Orthorhombic V5Tl from first principles

V5Tl was derived from V5In (Cmmm) by replacing In by Tl.

Structure relaxed by r2SCAN in a DFT program. Relaxed separately: the hybrid HSE06, PBEsol and the hybrid HISS+SOC.

Computing times, on virtual CPUs of a shared AMD EPYC server
Method | k-points | One run
r2SCAN | 8×8×11 | 35 s on 1 CPU
PBEsol | 8×8×11 | 25 s on 1 CPU
r2SCAN+SOC | 8×8×11 | 53 s on 2 CPUs
HSE06 | 7×7×9 | 36 s on 4 CPUs
HISS+SOC | 7×7×9 | 2.1 min on 16 CPUs
One run is the wall time to compute the 6-atom cell from scratch, at fixed geometry with those k-points, plus any analysis of its bands, orbitals and charges, which differs between methods.

HSE06 tends to make a metal's bands too wide and its moments too large, so a GGA is often nearer to measurement. HISS+SOC tends to make a metal's bands too wide and its moments too large, so a GGA is often nearer to measurement. HISS is a doubly range-separated hybrid on PBE, with exact exchange only at middle range. The density of states is a broadened average over interpolated bands, and can be 20% or more from the value at the Fermi level itself.

Property | r2SCAN | HSE06 | PBEsol | HISS+SOC
Formation energy (eV/atom) | 0.148 | 0.100 | 0.155 | n/a
Volume per atom (Å³) | 14.65 | 14.45 | 14.33 | 14.27
Bulk modulus (GPa) | 170 | 177 | 174 | n/a
Density of states at E_F (states/eV per atom) | 0.70 | 0.47 | 0.76 | 0.45
Shear modulus (GPa) | 79 | 85 | 77 | n/a
Debye temperature from elasticity (K) | 410 | 424 | 404 | n/a
Highest phonon at Γ (cm⁻¹) | n/a | 334 | 316 | n/a

It has no band gap in r2SCAN, and the states at the Fermi level are mainly V d. It has none in HSE06 or HISS+SOC either. The machine-learned potential PET-MAD-S 1.6 disagrees on the shear modulus, giving 50 GPa.

At 0 K, PBEsol finds no imaginary vibration at the zone centre. In r2SCAN it is unstable against its elements.

data_V5Tl
_symmetry_space_group_name_H-M 'Cmmm'
_symmetry_Int_Tables_number 65
_cell_length_a 4.469
_cell_length_b 12.46
_cell_length_c 3.158
_cell_angle_alpha 90
_cell_angle_beta 90
_cell_angle_gamma 90
loop_
_atom_site_label
_atom_site_fract_x
_atom_site_fract_y
_atom_site_fract_z
V1 0 0 0
V2 0 0.3131 0
V3 0 0.1641 0.5
Tl1 0 0.5 0.5